Crystal record: LaScZn2 (P4/mmm)

The starting structure is a calculated one from the Alexandria database (agm003182037).

Method
We optimised the atoms and lattice with plane-wave r2SCAN, keeping the symmetry. For comparison we relaxed it with the hybrid HSE06.

Computing times, on virtual CPUs of a shared AMD EPYC server
Method | k-points | One run
r2SCAN | 11×11×5 | 22 s on 1 CPU
r2SCAN+SOC | 11×11×5 | 38 s on 1 CPU
HSE06 | 9×9×4 | 56 s on 2 CPUs
One run is the wall time to compute the 4-atom cell from scratch, at fixed geometry with those k-points, plus any analysis of its bands, orbitals and charges, which differs between methods.

The plasma energy is the unscreened one, from the bands' slopes on the Fermi surface, which was sampled on a fine grid of its own, and not on the k-mesh. It is not the plasmon's energy, which is shifted by transitions between bands. Among metals that have been measured, Drude fits to optical data mostly come within 10% of such values for simple and noble metals. They are up to about 40% lower for transition metals and their compounds, and lower still for strongly correlated ones. The mean over directions is a root mean square. The product ρλ of resistivity and mean free path follows from the Fermi surface alone, which was sampled on a fine grid of its own, and not on the k-mesh. It assumes one mean free path λ for all electrons, and gives neither ρ nor λ by itself. The smaller it is, the less resistivity a thin film's or wire's surfaces add. As a guide to real films it is rough: among metals that have been measured, fits to resistivity against thickness match it for some, and are larger for most, at times tenfold. The mean over directions is a harmonic one, and can be far from the value in any one direction: here the values in the basal plane and along c differ by a factor of up to 2.3. HSE06 tends to make a metal's bands too wide and its moments too large, so a GGA is often nearer to measurement.

Structure
The crystal is tetragonal (P4/mmm). Its primitive cell in extended XYZ format, in Å:
4
Lattice="3.491 0 0 0 3.491 0 0 0 7.2619" pbc="T T T"
Sc 0 0 3.631
Zn 1.746 1.746 2.183
Zn 1.746 1.746 5.079
La 0 0 0

Stability
At 0 K, r2SCAN finds no imaginary vibration at the zone centre, though PBEsol in a DFT program finds an imaginary vibration in a supercell of 128 atoms, which may only come from too few k-points.

Properties
Formation energy (eV/atom): r2SCAN gives −0.346, HSE06 gives −0.334
Volume per atom (Å³): r2SCAN gives 22.13, HSE06 gives 22.68
Drude plasma energy (mean over directions), in eV: r2SCAN gives 3.97
Resistivity times mean free path, ρλ (mean over directions), in 10⁻¹⁶ Ω m²: r2SCAN gives 12.3

It has no band gap in r2SCAN, and the states at the Fermi level are mainly La d and Sc d. It has none in HSE06 either.